Relaxed structures from a DFT study of Si on Be's site in BeO (P63mc)

They can include metastable forms and reference structures, such as a clean host or a free molecule. Learned potentials proposed many of the starting structures, and made any amorphous part.

A periodic cell (Be111O112Si, charge -4), relaxed in r2SCAN:
224
Lattice="-1.3454 11.6517 -4.3705 -9.4179 6.991 4.3705 9.4179 -2.3303 8.741" pbc="T T T"
O -1.334 8.53 -2.715
O -0.011 10.876 -2.654
O -2.769 10.701 -2.561
O -4.229 13.23 -2.56
Be -2.805 12.366 -2.318
Be -1.366 10.086 -2.138
O 0.022 3.665 -0.803
O -1.373 5.674 -0.576
O -2.719 7.828 -0.532
O 0.03 7.823 -0.532
O -4.093 10.073 -0.481
O -1.334 10.1 -0.482
O 1.373 10.099 -0.528
O -5.433 12.395 -0.48
O -6.695 14.708 -0.533
O -2.771 12.382 -0.437
Be -2.675 6.246 -0.013
Be -0.013 6.225 -0.033
Be -4.052 8.545 0.02
Be -1.341 8.549 0
Be 1.367 8.561 -0.004
Be -5.404 10.864 0.028
Be -2.716 10.867 0.009
Be 0.025 10.855 0.032
Be -6.737 13.196 0.019
Be -4.056 13.188 0.008
Be -8.043 15.539 -0.013
Be -1.185 3.315 0.107
Si -0.37 1.336 0.393
O -5.373 6.231 1.64
O 0.011 6.222 1.65
O -6.672 8.585 1.571
O -8.011 10.906 1.569
O -9.399 13.209 1.638
O -1.341 13.201 1.645
O -5.386 15.549 1.647
O -4.045 3.905 1.658
O -1.349 3.877 1.713
O 1.352 3.909 1.65
O -2.693 6.231 1.654
O 2.714 6.236 1.66
O -1.331 8.543 1.658
O -4.021 8.55 1.664
O 1.365 8.551 1.657
O 4.059 8.565 1.651
O -5.368 10.886 1.673
O -2.686 10.861 1.678
O 0.012 10.86 1.681
O 2.694 10.884 1.651
O -6.717 13.222 1.664
O -4.048 13.217 1.675
O -8.062 15.531 1.655
Be -1.348 5.428 2.142
Be -8.086 17.095 2.149
Be -2.712 3.1 2.231
Be 2.673 3.099 2.165
Be -4.036 5.448 2.185
Be 1.355 5.449 2.169
Be 4.045 5.444 2.186
Be -5.381 7.773 2.204
Be -2.682 7.769 2.183
Be 0.014 7.765 2.173
Be 2.718 7.786 2.193
Be -6.728 10.1 2.169
Be -4.031 10.1 2.195
Be -1.341 10.097 2.187
Be 1.362 10.104 2.197
Be 4.073 10.121 2.223
Be -8.068 12.432 2.206
Be -5.38 12.438 2.198
Be -2.678 12.438 2.154
Be -0.008 12.436 2.163
Be -9.41 14.76 2.187
Be -6.726 14.771 2.189
Be -4.046 14.765 2.177
Be 1.392 0.763 2.278
O 0.071 1.595 2.262
Be 0.012 3.156 2.275
O 6.384 9.902 3.434
O -7.582 7.511 3.568
O 4.063 0.784 3.834
O 2.689 3.101 3.837
O 5.382 3.113 3.826
O -6.545 5.301 3.795
O -3.981 5.438 3.834
O 4.028 5.42 3.832
O -1.335 5.465 3.835
O 1.361 5.456 3.834
O -5.249 7.784 3.841
O -2.648 7.785 3.836
O 0.014 7.777 3.83
O 2.682 7.768 3.837
O -6.718 10.107 3.817
O -4.021 10.117 3.845
O -1.342 10.106 3.84
O 1.333 10.102 3.84
O -5.362 12.441 3.849
O -2.683 12.439 3.832
O 0.006 12.431 3.828
O -7.992 12.542 3.846
O -6.69 14.797 3.843
O -4.039 14.763 3.815
O 1.439 0.727 3.946
O -2.686 3.118 3.886
O 0.005 3.212 3.945
O 5.332 7.714 3.852
O 3.971 10.088 3.857
Be -0.019 1.54 4.166
Be -5.388 6.203 4.335
Be -6.706 8.507 4.324
Be -8.096 10.919 4.323
Be 4.047 -0.771 4.368
Be 2.717 1.547 4.401
Be 5.392 1.562 4.367
Be -4.035 3.887 4.365
Be -1.351 3.915 4.394
Be 1.358 3.905 4.394
Be 4.034 3.879 4.362
Be -2.674 6.225 4.355
Be 0.007 6.219 4.353
Be 2.699 6.222 4.361
Be 5.38 6.222 4.378
Be -3.993 8.558 4.368
Be -1.325 8.554 4.361
Be 1.355 8.553 4.364
Be 4.053 8.556 4.376
Be 6.796 8.702 4.444
Be -5.392 10.876 4.361
Be -2.687 10.894 4.364
Be 0.003 10.886 4.362
Be 2.701 10.875 4.383
Be -4.023 13.216 4.373
Be -1.336 13.209 4.359
Be -6.695 13.251 4.377
Be -5.358 15.563 4.374
Be -8.486 6.639 4.479
O -2.671 15.477 5.901
O 2.709 1.558 6.042
O 5.375 1.568 6.011
O -1.356 3.903 6.04
O 1.369 3.892 6.033
O 4.034 3.871 6.011
O 6.716 3.895 6.004
O -5.379 6.225 6.015
O -2.687 6.23 6.012
O 0.003 6.218 6.008
O 2.686 6.208 6.012
O 5.348 6.168 6.027
O -6.708 8.541 6.022
O 1.332 8.547 6.011
O 4.005 8.529 6.04
O -4.021 8.561 6.017
O -1.338 8.557 6.007
O -5.383 10.878 6.017
O -2.696 10.884 6.015
O -0.017 10.879 6.009
O 2.633 10.872 6.029
O -4.031 13.205 6.022
O -1.341 13.192 6.008
O 1.345 13.192 6.004
Be 6.744 0.784 6.545
Be 0.006 3.087 6.513
Be -4.047 5.448 6.532
Be -1.345 5.449 6.549
Be 4.031 5.413 6.549
Be -5.376 7.772 6.538
Be -2.687 7.785 6.534
Be -0.001 7.772 6.544
Be 2.682 7.765 6.542
Be -4.039 10.107 6.55
Be -1.35 10.116 6.547
Be -1.336 14.772 6.544
Be 4.052 0.78 6.572
Be 2.706 3.101 6.562
Be 5.397 3.111 6.557
Be 8.086 3.107 6.614
Be 1.348 5.438 6.551
Be 6.726 5.44 6.558
Be 5.329 7.706 6.605
Be 1.319 10.11 6.55
Be 3.955 10.087 6.608
Be -2.684 12.444 6.561
Be 0.006 12.442 6.554
Be 2.688 12.43 6.559
Be -4.002 14.785 6.59
O 4.045 0.782 8.213
O 6.711 0.768 8.173
O 0.013 3.093 8.154
O 2.705 3.102 8.194
O 5.381 3.12 8.201
O -4.032 5.45 8.175
O -1.338 5.449 8.183
O 1.348 5.437 8.183
O 4.029 5.426 8.189
O -2.691 7.792 8.157
O -0.002 7.775 8.178
O 2.678 7.765 8.173
O -1.349 10.115 8.183
O 1.327 10.105 8.189
O -2.688 12.432 8.205
O 0.005 12.43 8.198
O -1.366 14.754 8.174
Be 2.705 1.552 8.745
Be 5.431 1.553 8.742
Be -1.329 3.861 8.685
Be 1.349 3.865 8.716
Be 4.042 3.882 8.748
Be -2.703 6.244 8.69
Be 0.016 6.227 8.739
Be 2.7 6.221 8.714
Be -1.356 8.565 8.718
Be 1.353 8.557 8.712
Be -2.687 10.892 8.745
Be -0.004 10.89 8.743
Be -1.328 13.252 8.738
Be 6.89 -0.794 8.81
O 1.342 3.839 10.311
O -2.735 6.265 10.274
O -1.384 8.57 10.311
O 0.027 6.232 10.361
Be -1.372 5.425 10.738
Be 1.42 5.408 10.879
Be 0.012 7.85 10.878
Be 2.691 3.12 10.984

A periodic cell (Be51O52Si, charge -1, atomic moments summing to 0.5 μB), relaxed in r2SCAN:
104
Lattice="6.7271 6.991 0 -2.6908 9.3213 0 4.0363 2.3303 8.741" pbc="T T T"
Be -0.012 6.201 0.003
Be 4.059 8.595 0.039
Be 5.347 10.829 0.048
Be 2.672 10.89 0.007
Be 4.028 13.212 0.008
Si -0.228 1.733 0.169
O 1.302 3.885 1.654
O 4.005 3.887 1.651
O -0.022 6.224 1.658
O 2.666 6.219 1.655
O 5.35 6.245 1.651
O 3.981 8.545 1.705
O -1.363 8.563 1.652
O 1.318 8.551 1.652
O -0.025 10.87 1.658
O 2.677 10.886 1.659
O 5.348 10.927 1.714
O 4.008 13.234 1.657
Be 2.649 3.095 2.181
Be 1.318 5.444 2.184
Be 4.008 5.442 2.181
Be -0.025 7.78 2.185
Be 2.649 7.775 2.2
Be 1.325 10.103 2.18
Be 4.024 10.106 2.215
Be 2.67 12.439 2.181
Be 5.354 12.461 2.205
Be 4.016 14.796 2.179
Be 5.311 7.776 2.329
Be -1.363 10.101 2.265
Be 6.679 10.13 2.315
O 6.689 8.542 2.457
O 2.663 3.102 3.836
O 4.004 5.42 3.829
O 1.333 5.46 3.829
O -0.013 7.756 3.841
O 2.64 7.778 3.847
O 1.354 10.095 3.825
O 2.675 12.433 3.826
O 5.352 12.466 3.847
O 4.017 14.785 3.825
O 8.174 7.698 3.945
O 4.031 10.101 3.859
O 5.223 7.706 3.965
O 6.703 10.249 3.96
Be 6.709 8.55 4.165
Be 4.013 3.875 4.346
Be 1.33 3.925 4.397
Be 2.662 6.231 4.352
Be 5.352 6.201 4.388
Be 1.315 8.546 4.376
Be 3.975 8.545 4.428
Be 0.015 10.854 4.385
Be 2.684 10.865 4.355
Be 5.352 10.919 4.425
Be 4.022 13.235 4.352
Be 6.71 13.212 4.373
Be 5.385 15.521 4.407
O 4.034 3.884 5.991
O 2.664 6.232 5.984
O 5.399 6.213 6.003
O 1.323 8.543 6.03
O 9.425 8.531 6.01
O 6.719 8.558 6.022
O 2.675 10.843 5.975
O 8.071 10.903 6.022
O 4.046 13.227 5.974
O 6.711 13.213 6.02
O 5.372 15.521 6.049
O 4.002 8.549 6.064
O 5.349 10.893 6.063
Be 4.036 5.473 6.436
Be 2.673 3.089 6.462
Be 5.389 7.785 6.535
Be 8.047 7.776 6.531
Be 2.728 12.399 6.487
Be 8.054 12.445 6.548
Be 2.669 7.766 6.582
Be 1.34 10.098 6.553
Be 4.015 10.101 6.583
Be 6.72 10.097 6.552
Be 5.365 12.441 6.573
Be 4.026 14.752 6.555
Be 6.712 14.761 6.57
O 4.052 5.595 8.014
O 2.894 12.292 8.016
O 9.334 10.014 8.056
O 6.714 5.431 8.207
O 2.663 7.763 8.23
O 5.389 7.778 8.211
O 8.057 7.758 8.208
O 4.043 10.06 8.224
O 6.73 10.115 8.221
O 5.402 12.441 8.219
O 8.028 12.462 8.185
O 6.712 14.771 8.218
O 8.066 17.089 8.206
Be 5.393 6.236 8.725
Be 9.402 8.519 8.726
Be 6.72 8.565 8.734
Be 2.704 10.888 8.722
Be 5.378 10.876 8.735
Be 4.004 13.177 8.728
Be 5.359 15.535 8.738

A periodic cell (Be51O52Si, charge +2), relaxed in HSE06:
104
Lattice="6.7271 6.991 0 -2.6908 9.3213 0 4.0363 2.3303 8.741" pbc="T T T"
Be 1.423 3.948 0.025
Be 5.363 6.117 0.026
Be 0.004 6.211 0.006
Be 2.69 6.222 0.006
Be -1.33 8.444 0.026
Be 1.337 8.541 0.005
Be 3.94 8.581 0.026
Be 0.091 10.907 0.025
Be 2.684 10.885 0.004
Be 5.305 10.938 0.026
Be 1.356 13.205 0.003
Be 4.029 13.195 0.004
O 1.344 3.886 1.649
O 5.377 6.214 1.649
O -1.345 8.544 1.648
O 1.344 8.544 1.65
O 4.034 8.544 1.648
O 6.726 8.545 1.623
O 0 10.873 1.649
O 5.382 10.878 1.648
O 4.033 3.882 1.652
O 0 6.215 1.65
O 2.69 6.215 1.651
O 2.693 10.874 1.65
O 4.034 13.208 1.65
Be 2.699 3.11 2.198
Be 4.02 5.427 2.192
Be 1.346 5.457 2.195
Be 5.302 7.724 2.233
Be 0.013 7.756 2.199
Be 2.673 7.763 2.197
Be -1.268 10.051 2.234
Be 1.363 10.089 2.195
Be 4.027 10.105 2.202
Be 6.725 10.19 2.234
Be 2.692 12.427 2.186
Be 5.379 12.448 2.196
Be 4.036 14.748 2.2
O 2.689 3.106 3.84
O 1.344 5.438 3.835
O 4.036 5.438 3.839
O -0.001 7.767 3.837
O 2.69 7.769 3.836
O 5.383 7.768 3.83
O 8.071 7.767 3.831
O 1.344 10.096 3.835
O 4.036 10.096 3.836
O 6.725 10.097 3.83
O 2.691 12.428 3.839
O 5.382 12.427 3.836
O 4.037 14.759 3.835
Be 4.038 3.884 4.33
Be 1.341 3.894 4.363
Be 2.682 6.221 4.358
Be 5.39 6.212 4.363
Be 1.343 8.542 4.372
Be 4.028 8.548 4.377
Be 6.726 8.545 4.378
Be 0.005 10.868 4.363
Be 2.69 10.866 4.357
Be 5.372 10.88 4.377
Be 4.044 13.206 4.357
Be 6.725 13.207 4.372
Be 5.384 15.525 4.377
O 4.035 3.884 6.029
O 2.69 6.217 6.019
O 5.383 6.216 6.019
O 1.344 8.547 6.024
O 4.037 8.544 6.022
O 6.727 8.546 6.018
O 9.415 8.544 6.019
O 2.69 10.874 6.019
O 5.38 10.875 6.022
O 8.069 10.875 6.019
O 4.038 13.205 6.019
O 6.728 13.205 6.024
O 5.379 15.535 6.023
Be 2.665 3.094 6.437
Be 4.035 5.466 6.436
Be 2.715 12.414 6.436
Be 2.688 7.778 6.545
Be 5.382 7.777 6.546
Be 8.064 7.761 6.547
Be 1.344 10.089 6.542
Be 4.042 10.092 6.546
Be 6.717 10.096 6.546
Be 5.391 12.426 6.545
Be 8.065 12.435 6.542
Be 4.044 14.761 6.543
Be 6.727 14.758 6.551
O 4.037 5.433 8.204
O 6.726 5.435 8.211
O 2.691 7.768 8.207
O 5.384 7.768 8.205
O 8.07 7.769 8.207
O 4.034 10.095 8.205
O 6.724 10.1 8.205
O 9.419 10.101 8.203
O 2.685 12.43 8.204
O 5.381 12.426 8.207
O 8.073 12.428 8.21
O 6.726 14.759 8.209
O 8.07 17.091 8.211
Si 4.034 3.884 8.722

A periodic cell (Be51O52Si, charge +1, net moment 1 μB), relaxed in HSE06:
104
Lattice="6.7271 6.991 0 -2.6908 9.3213 0 4.0363 2.3303 8.741" pbc="T T T"
Si 0.208 1.674 0.047
Be 1.389 3.864 0.028
Be 0.011 6.191 0.001
Be 2.693 6.216 0.006
Be 5.398 6.186 0.022
Be 1.343 8.545 0.001
Be 4.007 8.578 0.021
Be -0.001 10.921 0.027
Be 2.66 10.881 0.003
Be 5.291 10.939 -0.001
Be 4.02 13.2 0.002
O 4.027 3.881 1.649
O -0.006 6.212 1.65
O -1.349 8.544 1.643
O 1.339 8.541 1.648
O 5.379 10.873 1.644
O 1.337 3.896 1.677
O 2.686 6.215 1.653
O 5.372 6.208 1.655
O 4.025 8.543 1.653
O 6.666 8.511 1.726
O 0.005 10.863 1.676
O 2.688 10.873 1.653
O 4.03 13.205 1.652
Be 2.687 3.105 2.199
Be 4.021 5.427 2.186
Be 1.34 5.451 2.194
Be 5.306 7.727 2.237
Be 0.003 7.758 2.188
Be 2.673 7.767 2.186
Be -1.297 10.063 2.244
Be 1.354 10.088 2.192
Be 4.028 10.099 2.194
Be 6.72 10.16 2.246
Be 2.685 12.425 2.183
Be 5.376 12.437 2.188
Be 4.031 14.751 2.194
O 2.687 3.107 3.844
O 1.335 5.438 3.838
O 4.029 5.436 3.833
O -0.007 7.765 3.833
O 2.683 7.772 3.829
O 1.339 10.092 3.836
O 4.04 10.092 3.832
O 2.688 12.424 3.832
O 5.378 12.424 3.832
O 4.036 14.759 3.833
O 5.368 7.761 3.853
O 8.072 7.766 3.852
O 6.724 10.101 3.855
Be 4.036 3.883 4.343
Be 2.672 6.224 4.349
Be 2.689 10.857 4.348
Be 1.347 3.891 4.379
Be 5.381 6.209 4.366
Be 1.337 8.541 4.368
Be 4.024 8.542 4.379
Be 6.718 8.541 4.388
Be 0.006 10.876 4.377
Be 5.372 10.878 4.383
Be 4.039 13.204 4.354
Be 6.718 13.205 4.372
Be 5.382 15.528 4.378
O 4.045 3.89 6.007
O 2.664 6.229 5.988
O 5.38 6.214 6.009
O 1.335 8.545 6.017
O 4.035 8.535 6.024
O 6.726 8.546 6.029
O 9.424 8.56 6.035
O 2.694 10.845 5.988
O 5.382 10.873 6.029
O 8.084 10.877 6.037
O 4.037 13.204 6.005
O 6.715 13.206 6.022
O 5.384 15.544 6.017
Be 4.009 5.475 6.441
Be 2.712 12.388 6.438
Be 2.705 3.119 6.513
Be 2.678 7.777 6.544
Be 1.345 10.087 6.545
Be 4.044 10.081 6.547
Be 8.056 12.439 6.547
Be 4.045 14.764 6.537
Be 5.382 7.763 6.561
Be 8.074 7.774 6.557
Be 6.729 10.098 6.56
Be 5.376 12.429 6.56
Be 6.721 14.759 6.554
O 3.917 5.523 8.106
O 2.706 12.281 8.103
O 6.765 5.462 8.179
O 5.391 7.748 8.214
O 2.672 7.786 8.202
O 8.092 7.795 8.211
O 4.053 10.064 8.202
O 6.747 10.103 8.211
O 5.359 12.432 8.215
O 8.042 12.438 8.209
O 6.724 14.76 8.208
O 8.067 17.072 8.208
O 9.529 10.166 8.251
Be 2.709 10.764 8.739
Be 5.399 15.551 8.736

A periodic cell (Be51O52Si), relaxed in HSE06:
104
Lattice="6.7271 6.991 0 -2.6908 9.3213 0 4.0363 2.3303 8.741" pbc="T T T"
Si 0.331 1.751 0.021
Be 5.417 6.23 0.01
Be 4.028 8.57 0.007
Be 4.027 13.193 0.001
Be 1.433 3.676 0.066
Be -0.147 11.049 0.061
O -1.343 8.543 1.644
O 1.34 8.541 1.646
O 4.031 8.545 1.649
O 5.38 10.874 1.644
O 1.357 3.907 1.716
O 4.045 3.893 1.657
O -0.003 6.207 1.651
O 2.692 6.218 1.654
O 5.384 6.216 1.656
O 6.678 8.519 1.721
O 0.023 10.876 1.712
O 2.688 10.876 1.657
O 4.037 13.205 1.656
Be 2.7 3.114 2.219
Be 4.033 5.438 2.182
Be 1.346 5.45 2.19
Be 5.332 7.743 2.218
Be 0.005 7.758 2.179
Be 2.68 7.771 2.173
Be -1.302 10.08 2.234
Be 1.353 10.091 2.187
Be 4.033 10.099 2.184
Be 6.732 10.147 2.239
Be 2.692 12.427 2.185
Be 5.381 12.431 2.186
Be 4.038 14.756 2.19
O 1.332 5.442 3.84
O 4.032 5.442 3.831
O -0.003 7.764 3.827
O 2.687 7.777 3.819
O 5.374 7.762 3.849
O 1.343 10.089 3.835
O 4.046 10.088 3.827
O 2.692 12.422 3.832
O 5.378 12.423 3.834
O 4.038 14.76 3.833
O 2.694 3.112 3.857
O 8.074 7.77 3.852
O 6.725 10.101 3.861
Be 2.668 6.229 4.341
Be 2.694 10.85 4.342
Be 1.348 3.893 4.386
Be 4.04 3.887 4.352
Be 5.382 6.211 4.371
Be 1.34 8.541 4.363
Be 4.031 8.538 4.377
Be 6.72 8.541 4.392
Be 0.01 10.879 4.38
Be 5.374 10.877 4.387
Be 4.039 13.205 4.362
Be 6.716 13.206 4.375
Be 5.388 15.534 4.371
O 4.044 3.889 5.994
O 2.643 6.238 5.963
O 5.377 6.207 6.01
O 1.335 8.543 6.009
O 4.038 8.524 6.021
O 6.727 8.542 6.034
O 9.43 8.563 6.033
O 2.698 10.823 5.965
O 5.377 10.872 6.032
O 8.081 10.877 6.041
O 4.028 13.204 6.006
O 6.702 13.207 6.022
O 5.398 15.554 5.999
Be 3.983 5.477 6.449
Be 2.702 12.365 6.449
Be 2.715 3.126 6.55
Be 2.676 7.773 6.543
Be 1.347 10.084 6.547
Be 4.062 14.775 6.537
Be 5.384 7.744 6.587
Be 8.083 7.781 6.561
Be 4.044 10.069 6.55
Be 6.726 10.097 6.569
Be 5.356 12.433 6.587
Be 8.043 12.44 6.551
Be 6.723 14.76 6.554
O 3.775 5.523 8.047
O 6.883 5.532 8.145
O 2.646 12.169 8.052
O 5.393 7.719 8.221
O 2.666 7.787 8.198
O 8.112 7.823 8.209
O 4.057 10.04 8.2
O 6.741 10.098 8.212
O 9.527 10.169 8.249
O 5.326 12.438 8.22
O 7.995 12.439 8.207
O 6.745 14.76 8.206
O 8.056 17.044 8.206
Be 4.062 8.492 8.736
Be 6.718 8.53 8.739
Be 2.701 10.744 8.725
Be 5.365 10.89 8.734
Be 6.657 13.206 8.739
Be 9.295 13.261 8.726
Be 5.448 15.586 8.734

A periodic cell (Be51O52Si, charge -1, net moment 1 μB), relaxed in HSE06:
104
Lattice="6.7271 6.991 0 -2.6908 9.3213 0 4.0363 2.3303 8.741" pbc="T T T"
Be 1.324 3.794 0.02
Be 5.387 6.203 -0.001
Be -1.34 8.527 0
Be 4.09 8.593 0.023
Be 5.401 10.776 0.036
Be -0.065 10.911 0.025
Be 4.047 13.195 0.003
Si -0.005 1.927 0.269
O 4.023 3.862 1.642
O 2.697 6.248 1.649
O 5.333 6.15 1.644
O -1.3 8.475 1.647
O 1.353 8.553 1.646
O 2.683 10.874 1.647
O 1.401 3.994 1.712
O 0.007 6.227 1.651
O 4.039 8.55 1.675
O -0.003 10.854 1.681
O 5.31 11.001 1.733
O 4.018 13.227 1.651
O 6.73 8.151 1.869
Be 6.713 10.173 2.03
Be 2.666 3.108 2.187
Be 4.006 5.409 2.167
Be 1.354 5.486 2.195
Be 0.027 7.75 2.182
Be 2.694 7.79 2.178
Be 1.353 10.102 2.186
Be 4.046 10.122 2.201
Be 2.689 12.428 2.17
Be 5.366 12.49 2.211
Be 4.032 14.761 2.171
Be 5.318 7.672 2.254
Be -1.286 9.987 2.266
O 2.686 3.097 3.834
O 4.023 5.433 3.818
O 1.327 5.456 3.836
O 0.012 7.771 3.843
O 2.681 7.789 3.822
O 1.355 10.102 3.842
O 6.723 10.094 3.807
O 2.696 12.428 3.82
O 4.047 14.763 3.817
O 8.11 7.743 3.897
O 5.34 7.76 3.873
O 4.032 10.103 3.854
O 5.38 12.458 3.862
Be 1.33 3.884 4.338
Be 4.03 3.872 4.331
Be 2.661 6.237 4.324
Be 5.396 6.218 4.335
Be 6.725 8.549 4.342
Be 4.022 8.55 4.388
Be 1.347 8.552 4.377
Be 0.013 10.874 4.386
Be 2.696 10.878 4.371
Be 5.393 10.879 4.352
Be 4.032 13.214 4.369
Be 6.723 13.217 4.384
Be 5.393 15.525 4.39
O 5.433 6.24 5.93
O 2.64 6.252 5.924
O 4.036 3.884 5.956
O 4.032 8.548 6.031
O 1.342 8.556 6.026
O 6.734 8.561 6.014
O 9.429 8.554 6.029
O 2.691 10.879 6.017
O 5.387 10.883 6.019
O 8.078 10.885 6.005
O 4.023 13.212 6.015
O 6.71 13.217 6.026
O 5.391 15.537 6.026
Be 4.034 5.497 6.321
Be 2.706 3.125 6.532
Be 8.073 7.779 6.549
Be 2.673 12.437 6.538
Be 8.067 12.444 6.533
Be 4.035 14.77 6.541
Be 2.688 7.764 6.571
Be 5.391 7.768 6.557
Be 1.35 10.102 6.563
Be 4.042 10.102 6.556
Be 6.739 10.111 6.557
Be 5.366 12.437 6.562
Be 6.728 14.766 6.565
O 4.035 5.642 7.822
O 6.751 5.451 8.177
O 2.682 7.779 8.212
O 5.401 7.785 8.202
O 8.076 7.778 8.197
O 4.047 10.101 8.198
O 6.752 10.122 8.208
O 9.46 10.094 8.188
O 2.657 12.405 8.183
O 5.353 12.441 8.211
O 8.039 12.448 8.176
O 6.725 14.767 8.209
O 8.075 17.084 8.21
Be 4.043 8.529 8.73
Be 6.724 8.56 8.735
Be 5.389 10.887 8.733
Be 6.71 13.212 8.732
Be 5.378 15.542 8.731

A periodic cell (Be51O52Si, charge -2), relaxed in HSE06:
104
Lattice="6.7271 6.991 0 -2.6908 9.3213 0 4.0363 2.3303 8.741" pbc="T T T"
Be 4.139 8.624 0.034
Be 5.421 10.693 0.104
Be -0.643 11.037 0.091
Si -0.077 1.967 0.275
O 3.998 3.871 1.639
O -1.333 8.525 1.637
O 1.338 8.549 1.635
O 2.664 10.883 1.648
O 1.305 3.92 1.663
O -0.009 6.226 1.655
O 2.685 6.222 1.653
O 5.346 6.2 1.652
O 4.013 8.55 1.691
O -0.062 10.872 1.686
O 3.997 13.245 1.654
O 5.272 11.012 1.799
O 6.672 8.364 2.014
Be 1.308 10.111 2.124
Be 2.636 3.1 2.177
Be 1.322 5.447 2.173
Be 4.012 5.418 2.166
Be 0.006 7.769 2.163
Be 2.667 7.783 2.171
Be 4.005 10.127 2.215
Be 6.615 10.144 2.183
Be 2.67 12.43 2.164
Be 5.344 12.503 2.218
Be 4.029 14.779 2.162
Be 5.294 7.717 2.293
Be -1.34 10.042 2.266
O 2.679 3.109 3.836
O 1.329 5.439 3.817
O 4.028 5.43 3.814
O 0.002 7.772 3.827
O 2.667 7.78 3.818
O 1.333 10.097 3.809
O 2.689 12.428 3.815
O 4.047 14.774 3.804
O 8.1 7.744 3.911
O 5.315 7.752 3.908
O 4.023 10.089 3.854
O 6.713 10.117 3.865
O 5.38 12.464 3.86
Be 2.662 6.228 4.323
Be 5.394 6.21 4.346
Be 2.679 10.857 4.342
Be 1.336 3.89 4.372
Be 4.037 3.877 4.352
Be 4.001 8.541 4.406
Be 6.716 8.544 4.364
Be 1.336 8.552 4.366
Be 0.011 10.874 4.377
Be 5.372 10.889 4.382
Be 4.041 13.222 4.358
Be 6.725 13.216 4.376
Be 5.392 15.526 4.391
O 2.654 6.239 5.917
O 5.453 6.229 5.929
O 2.694 10.818 5.947
O 4.07 3.894 5.985
O 1.344 8.545 6.013
O 4.037 8.524 6.035
O 6.747 8.554 6.02
O 9.442 8.555 6.022
O 5.39 10.863 6.016
O 8.101 10.883 6.019
O 4.07 13.221 5.963
O 6.741 13.217 5.999
O 5.403 15.534 6.025
Be 4.056 5.52 6.383
Be 2.748 3.123 6.54
Be 2.769 12.371 6.497
Be 8.083 12.451 6.542
Be 4.051 14.743 6.539
Be 2.693 7.75 6.599
Be 5.402 7.763 6.557
Be 8.09 7.773 6.555
Be 1.366 10.091 6.552
Be 4.053 10.083 6.565
Be 6.756 10.109 6.575
Be 5.394 12.424 6.6
Be 6.738 14.753 6.562
O 4.046 5.86 7.854
O 3.013 12.135 7.974
O 6.721 5.465 8.162
O 2.665 7.829 8.222
O 5.451 7.812 8.205
O 8.107 7.765 8.202
O 4.117 10.009 8.199
O 6.813 10.096 8.213
O 9.5 10.077 8.192
O 5.545 12.357 8.155
O 8.082 12.466 8.169
O 6.726 14.765 8.202
O 8.089 17.078 8.198
Be 5.378 6.233 8.667
Be 4.046 8.509 8.726
Be 9.459 8.531 8.734
Be 6.767 8.569 8.733
Be 2.779 10.813 8.688
Be 5.429 10.894 8.698
Be 6.722 13.19 8.708
Be 5.368 15.506 8.719
Be 8.079 15.534 8.737

A periodic cell (Be51O52Si, charge -3, net moment 1 μB), relaxed in HSE06:
104
Lattice="6.7271 6.991 0 -2.6908 9.3213 0 4.0363 2.3303 8.741" pbc="T T T"
Be -1.781 8.942 0.093
Be 5.519 10.297 0.104
Si 6.329 8.317 0.331
O 4.01 3.844 1.64
O 1.338 3.882 1.637
O -0.012 6.203 1.629
O 1.307 8.54 1.639
O 0.001 10.853 1.637
O 2.705 10.878 1.642
O 4.026 13.204 1.638
O 5.302 6.112 1.74
O 2.671 6.207 1.65
O -1.375 8.546 1.689
O 3.915 8.54 1.742
O 5.382 10.854 1.696
Be 1.325 5.438 2.139
Be -0.035 7.759 2.122
O 6.79 8.579 2.141
Be 1.351 10.085 2.143
Be 5.375 12.414 2.122
Be 2.667 3.079 2.152
Be 3.984 5.389 2.196
Be 5.309 7.732 2.211
Be 2.627 7.759 2.193
Be 4.031 10.081 2.204
Be 2.688 12.424 2.157
Be 4.01 14.75 2.185
Be -1.313 10.071 2.265
Be 6.73 10.136 2.27
O 2.68 3.091 3.813
O 1.332 5.446 3.791
O 4.004 5.412 3.842
O -0.006 7.753 3.814
O 2.659 7.759 3.838
O 1.36 10.082 3.788
O 4.04 10.097 3.845
O 2.689 12.424 3.81
O 5.377 12.434 3.804
O 4.039 14.755 3.823
O 5.329 7.742 3.882
O 8.124 7.72 3.904
O 6.717 10.162 3.907
Be 1.333 3.913 4.348
Be 6.727 8.546 4.324
Be 0.022 10.843 4.344
Be 2.693 10.855 4.348
Be 4.048 13.21 4.332
Be 6.719 13.204 4.344
Be 4.032 3.871 4.364
Be 2.665 6.216 4.354
Be 5.377 6.203 4.353
Be 1.331 8.532 4.359
Be 4.016 8.534 4.389
Be 5.37 10.898 4.393
Be 5.393 15.511 4.384
O 8.054 10.92 5.937
O 4.081 13.229 5.936
O 6.748 17.825 5.932
O 4.047 3.878 5.994
O 2.663 6.228 5.954
O 5.436 6.221 5.952
O 1.333 8.541 5.984
O 4.046 8.535 6.003
O 6.747 8.561 6.004
O 2.686 10.837 5.95
O 5.381 10.898 6.017
O 6.731 13.216 5.988
O 5.394 15.526 6.021
Be 2.654 3.081 6.406
Be 4.054 5.501 6.501
Be 1.354 10.092 6.533
Be 2.76 12.4 6.497
Be 8.086 12.444 6.53
Be 4.044 14.75 6.533
Be 2.701 7.771 6.596
Be 5.397 7.774 6.554
Be 8.086 7.775 6.557
Be 4.038 10.098 6.607
Be 6.738 10.116 6.565
Be 5.391 12.437 6.561
Be 6.741 14.761 6.55
O 9.069 9.891 7.88
O 4.094 5.862 7.968
O 3.1 12.257 7.963
O 6.745 5.42 8.178
O 8.05 7.709 8.207
O 5.463 7.808 8.19
O 2.668 7.933 8.152
O 4.171 10.022 8.161
O 6.713 10.121 8.211
O 8.071 12.427 8.152
O 5.493 12.455 8.199
O 6.739 14.766 8.192
O 8.015 17.099 8.152
Be 5.389 6.258 8.674
Be 4.026 8.559 8.67
Be 6.747 8.572 8.715
Be 9.429 8.578 8.739
Be 5.365 10.861 8.697
Be 8.119 10.884 8.736
Be 4.088 13.17 8.679
Be 6.794 13.218 8.717
Be 5.378 15.517 8.716
Be 8.107 15.573 8.697
